Relaxed structures: Si3SnC2

In Si3SnC2, every Si atom was replaced by Hf or Pb. Each began in the structure of Si3SnC2, and the atoms and the lattice relaxed within its symmetry.

Hf3SnC2 (P-3m1), unstable to distortion according to a learned potential, relaxed in PBEsol (ABINIT):
{"group": "P-3m1", "cell": {"a": 6.435, "c": 6.004}, "sites": [["C", "2c", 0, 0, 0.1179], ["C", "2d", "1/3", "2/3", 0.0988], ["Hf", "6i", 0.1675, 0.335, 0.2921], ["Sn", "2d", "1/3", "2/3", 0.7181]]}

Pb3SnC2 (P-3m1), unstable to distortion according to a learned potential, relaxed in PBEsol (ABINIT):
{"group": "P-3m1", "cell": {"a": 6.881, "c": 7.056}, "sites": [["C", "2c", 0, 0, 0.0922], ["C", "2d", "1/3", "2/3", 0.0945], ["Pb", "6i", 0.1706, 0.3412, 0.2928], ["Sn", "2d", "1/3", "2/3", 0.7946]]}
